Relaxed structures: Zn2SeTe

In Zn2SeTe, one Se atom in 7 was replaced by Cl, As or Sb. All runs used one cell of 28 atoms, in which the atoms and the lattice relaxed.

Zn2SeTe (R3m), relaxed in revTPSS (VASP):
{"group": "R3m", "cell": {"a": 4.133, "c": 20.232}, "sites": [["Se", "3a", 0, 0, 0.8756], ["Te", "3a", 0, 0, 0.3742], ["Zn", "3a", 0, 0, 0.2449], ["Zn", "3a", 0, 0, 0.7553]]}

Cl substituting for Se in Zn2SeTe (R3m), 1 in 7, relaxed in PBEsol (VASP):
{"group": "R3", "cell": {"a": 11.093, "c": 20.185}, "sites": [["Cl", "3a", 0, 0, 0.126], ["Se", "9b", 0.0444, 0.8077, 0.7908], ["Se", "9b", 0.144, 0.431, 0.1243], ["Te", "3a", 0, 0, 0.626], ["Te", "9b", 0.0492, 0.81, 0.2907], ["Te", "9b", 0.1444, 0.4306, 0.6252], ["Zn", "3a", 0, 0, 0.2473], ["Zn", "3a", 0, 0, 0.757], ["Zn", "9b", 0.0463, 0.8099, 0.4221], ["Zn", "9b", 0.0478, 0.8087, 0.9115], ["Zn", "9b", 0.1279, 0.4093, 0.7547], ["Zn", "9b", 0.142, 0.4305, 0.2452]]}

As substituting for Se in Zn2SeTe (R3m), 1 in 7, relaxed in PBEsol (VASP):
{"group": "R3", "cell": {"a": 10.894, "c": 20.452}, "sites": [["As", "3a", 0, 0, 0.8752], ["Se", "9b", 0.0469, 0.2379, 0.5427], ["Se", "9b", 0.1438, 0.7147, 0.8754], ["Te", "3a", 0, 0, 0.3737], ["Te", "9b", 0.0484, 0.2401, 0.0402], ["Te", "9b", 0.143, 0.7135, 0.3729], ["Zn", "3a", 0, 0, 0.2442], ["Zn", "3a", 0, 0, 0.7598], ["Zn", "9b", 0.0461, 0.2297, 0.9097], ["Zn", "9b", 0.0494, 0.2393, 0.4242], ["Zn", "9b", 0.1419, 0.7139, 0.2439], ["Zn", "9b", 0.1438, 0.7146, 0.7567]]}

Sb substituting for Se in Zn2SeTe (R3m), 1 in 7, spin-polarized, relaxed in PBEsol (VASP):
{"group": "R3", "cell": {"a": 11.002, "c": 20.408}, "sites": [["Sb", "3a", 0, 0, 0.8755], ["Se", "9b", 0.0433, 0.2337, 0.5434], ["Se", "9b", 0.1444, 0.7119, 0.8752], ["Te", "3a", 0, 0, 0.3745], ["Te", "9b", 0.0485, 0.2413, 0.0415], ["Te", "9b", 0.14, 0.7144, 0.3732], ["Zn", "3a", 0, 0, 0.2448], ["Zn", "3a", 0, 0, 0.75], ["Zn", "9b", 0.0486, 0.2377, 0.4243], ["Zn", "9b", 0.0496, 0.2448, 0.911], ["Zn", "9b", 0.1395, 0.7113, 0.2441], ["Zn", "9b", 0.1447, 0.7145, 0.7557]]}
